Relaxed structures: NbMoSi4

Films of NbMoSi4 with (100) faces were cut to different thicknesses. Each has the bulk's composition, and bare surfaces. Indices refer to the conventional cell of the ordered crystal (Cmmm). On the tetragonal axes of the simpler crystal in which Mo and Nb aren't told apart, (100) is of the type {110}. The in-plane lattice was held at the bulk's, and all atoms relaxed.

NbMoSi4 (Cmmm), relaxed in PBE (VASP):
{"group": "Cmmm", "cell": {"a": 4.6, "b": 8.047, "c": 4.598}, "sites": [["Mo", "2a", 0, 0, 0], ["Nb", "2c", 0, 0.5, 0.5], ["Si", "4i", 0, 0.3336, 0], ["Si", "4j", 0, 0.1664, 0.5]]}

The (100) surface of NbMoSi4 (Cmmm), 4.6 Å film, relaxed in PBE (VASP):
12
Lattice="8.0469 0 0 0 4.598 0 0 0 15.3007" pbc="T T F"
Nb 0 2.299 6.324
Si 1.417 0 6.436
Si 6.63 0 6.436
Si 2.784 2.299 6.627
Si 5.263 2.299 6.627
Mo 4.023 0 6.804
Mo 0 0 8.497
Si 1.239 2.299 8.674
Si 6.808 2.299 8.674
Si 2.606 0 8.865
Si 5.441 0 8.865
Nb 4.023 2.299 8.977

The (100) surface of NbMoSi4 (Cmmm), 6.9 Å film, relaxed in PBE (VASP):
18
Lattice="8.0469 0 0 0 4.598 0 0 0 17.6014" pbc="T T F"
Nb 0 2.299 6.471
Si 2.729 2.299 6.476
Si 5.318 2.299 6.476
Si 1.365 0 6.59
Mo 4.023 0 6.65
Si 6.682 0 6.59
Mo 0 0 8.801
Si 2.697 0 8.801
Si 5.35 0 8.801
Si 1.298 2.299 8.801
Nb 4.023 2.299 8.801
Si 6.749 2.299 8.801
Si 1.365 0 11.011
Mo 4.023 0 10.952
Si 6.682 0 11.011
Nb 0 2.299 11.13
Si 2.729 2.299 11.125
Si 5.318 2.299 11.125

The (100) surface of NbMoSi4 (Cmmm), 9.2 Å film, relaxed in PBE (VASP):
24
Lattice="8.0469 0 0 0 4.598 0 0 0 19.9021" pbc="T T F"
Nb 0 2.299 6.437
Si 2.752 2.299 6.479
Si 5.295 2.299 6.479
Si 1.351 0 6.564
Mo 4.023 0 6.65
Si 6.696 0 6.564
Si 1.318 2.299 8.746
Si 6.728 2.299 8.746
Mo 0 0 8.809
Si 2.688 0 8.808
Si 5.359 0 8.808
Nb 4.023 2.299 8.812
Si 1.336 0 11.094
Mo 4.023 0 11.093
Si 6.711 0 11.094
Nb 0 2.299 11.09
Si 2.705 2.299 11.156
Si 5.342 2.299 11.156
Mo 0 0 13.252
Si 2.672 0 13.338
Si 5.375 0 13.338
Si 1.272 2.299 13.423
Si 6.775 2.299 13.423
Nb 4.023 2.299 13.465
